Relaxed structures: BeCl2

Biaxial strain was applied to BeCl2 in the (001) plane. Positive strain is tensile. The atoms and the rest of the lattice relaxed, so that the only stress is the imposed one.

BeCl2 (Ibam), relaxed in rVV10 (Quantum ESPRESSO):
{"group": "Ibam", "cell": {"a": 5.105, "b": 9.604, "c": 5.253}, "sites": [["Be", "4a", 0, 0, 0.25], ["Cl", "8j", 0.2165, 0.1153, 0]]}

BeCl2 (Ibam), relaxed in LDA (our DFT code):
{"group": "Ibam", "cell": {"a": 5.029, "b": 9.403, "c": 5.126}, "sites": [["Be", "4a", 0, 0, 0.25], ["Cl", "8j", 0.2166, 0.116, 0]]}

BeCl2 (Ibam), +1.2% biaxial strain in the (001) plane, relaxed in r2SCAN+D3(BJ) (our DFT code):
{"group": "Ibam", "cell": {"a": 5.24, "b": 9.853, "c": 5.196}, "sites": [["Be", "4a", 0, 0, 0.25], ["Cl", "8j", 0.2094, 0.1117, 0]]}

BeCl2 (Ibam), +1.2% biaxial strain in the (001) plane, relaxed in rVV10 (Quantum ESPRESSO):
{"group": "Ibam", "cell": {"a": 5.165, "b": 9.72, "c": 5.244}, "sites": [["Be", "4a", 0, 0, 0.25], ["Cl", "8j", 0.2142, 0.1142, 0]]}

BeCl2 (Ibam), +1.2% biaxial strain in the (001) plane, relaxed in LDA (our DFT code):
{"group": "Ibam", "cell": {"a": 5.091, "b": 9.517, "c": 5.119}, "sites": [["Be", "4a", 0, 0, 0.25], ["Cl", "8j", 0.2142, 0.1149, 0]]}

BeCl2 (Ibam), +2.4% biaxial strain in the (001) plane, relaxed in r2SCAN+D3(BJ) (our DFT code):
{"group": "Ibam", "cell": {"a": 5.303, "b": 9.97, "c": 5.191}, "sites": [["Be", "4a", 0, 0, 0.25], ["Cl", "8j", 0.2071, 0.1106, 0]]}

BeCl2 (Ibam), +2.4% biaxial strain in the (001) plane, relaxed in rVV10 (Quantum ESPRESSO):
{"group": "Ibam", "cell": {"a": 5.226, "b": 9.836, "c": 5.236}, "sites": [["Be", "4a", 0, 0, 0.25], ["Cl", "8j", 0.212, 0.113, 0]]}

BeCl2 (Ibam), +2.4% biaxial strain in the (001) plane, relaxed in LDA (our DFT code):
{"group": "Ibam", "cell": {"a": 5.151, "b": 9.63, "c": 5.113}, "sites": [["Be", "4a", 0, 0, 0.25], ["Cl", "8j", 0.2118, 0.1137, 0]]}

BeCl2 (Ibam), +3.6% biaxial strain in the (001) plane, relaxed in r2SCAN+D3(BJ) (our DFT code):
{"group": "Ibam", "cell": {"a": 5.365, "b": 10.087, "c": 5.187}, "sites": [["Be", "4a", 0, 0, 0.25], ["Cl", "8j", 0.2049, 0.1094, 0]]}

BeCl2 (Ibam), +3.6% biaxial strain in the (001) plane, relaxed in rVV10 (Quantum ESPRESSO):
{"group": "Ibam", "cell": {"a": 5.287, "b": 9.951, "c": 5.229}, "sites": [["Be", "4a", 0, 0, 0.25], ["Cl", "8j", 0.2097, 0.1119, 0]]}

BeCl2 (Ibam), +3.6% biaxial strain in the (001) plane, relaxed in LDA (our DFT code):
{"group": "Ibam", "cell": {"a": 5.211, "b": 9.743, "c": 5.108}, "sites": [["Be", "4a", 0, 0, 0.25], ["Cl", "8j", 0.2095, 0.1125, 0]]}

BeCl2 (Ibam), +3.6% biaxial strain in the (001) plane, other dimensions held, relaxed in r2SCAN+D3(BJ) (our DFT code):
{"group": "Ibam", "cell": {"a": 5.365, "b": 10.087, "c": 5.203}, "sites": [["Be", "4a", 0, 0, 0.25], ["Cl", "8j", 0.2047, 0.1093, 0]]}

BeCl2 (Ibam), +3.6% biaxial strain in the (001) plane, other dimensions held, relaxed in rVV10 (Quantum ESPRESSO):
{"group": "Ibam", "cell": {"a": 5.287, "b": 9.951, "c": 5.253}, "sites": [["Be", "4a", 0, 0, 0.25], ["Cl", "8j", 0.2093, 0.1117, 0]]}

BeCl2 (Ibam), +3.6% biaxial strain in the (001) plane, other dimensions held, relaxed in LDA (our DFT code):
{"group": "Ibam", "cell": {"a": 5.211, "b": 9.743, "c": 5.127}, "sites": [["Be", "4a", 0, 0, 0.25], ["Cl", "8j", 0.2091, 0.1123, 0]]}
